PbSnPSb (R3m)

The starting structure is that of InP (F-43m), with In replaced by equal parts of Pb and Sn and half of the P replaced by Sb in one ordered arrangement.

The geometry is from PBE (GPAW, 550 eV cutoff) under symmetry constraints. Values from LAK (VASP) follow a separate relaxation.

Computing times, on virtual CPUs of a shared server
Method | k-points | One run
PBE (GPAW) | 9×9×9 | 3.1 min on 4 CPUs
LAK (VASP) | 9×9×9 | not given
One run is the wall time to compute the 4-atom cell from scratch, at fixed geometry with those k-points, plus any analysis of its bands, orbitals and charges, which differs between methods.

A machine-learned potential finds that this structure, once disturbed, distorts and gains at least 140 meV per atom. The density of states is a broadened average over interpolated bands, and can be 20% or more from the value at the Fermi level itself. The formation energy's elemental references include orthorhombic P. The Fermi velocity is from interpolated bands, which at times puts it 10 to 20% too low.

The crystal is trigonal (R3m). Its primitive cell in POSCAR format:
PbSnPSb
1.0
-4.8387 0 0
2.4194 -4.1905 0
2.4194 1.3968 6.6097
P Sn Sb Pb
1 1 1 1
Direct
0.7116 0.3558 0.0674
0.0506 0.0253 0.0759
0.755 0.8775 0.6325
0.9829 0.4914 0.4743

In PBE it is unstable against its elements.

Property | Method and value
Formation energy (eV/atom) | PBE gives 0.190
Volume per atom (Å³) | PBE gives 33.51, LAK gives 35.57
Density of states at E_F (states/eV per atom) | PBE gives 0.42, LAK gives 0.45
Mean Fermi velocity (10⁵ m/s) | PBE gives 7.1, LAK gives 7.2

It has no band gap in PBE. The machine-learned potential SevenNet-l3i5 has no result, as it relaxes the parent to another structure.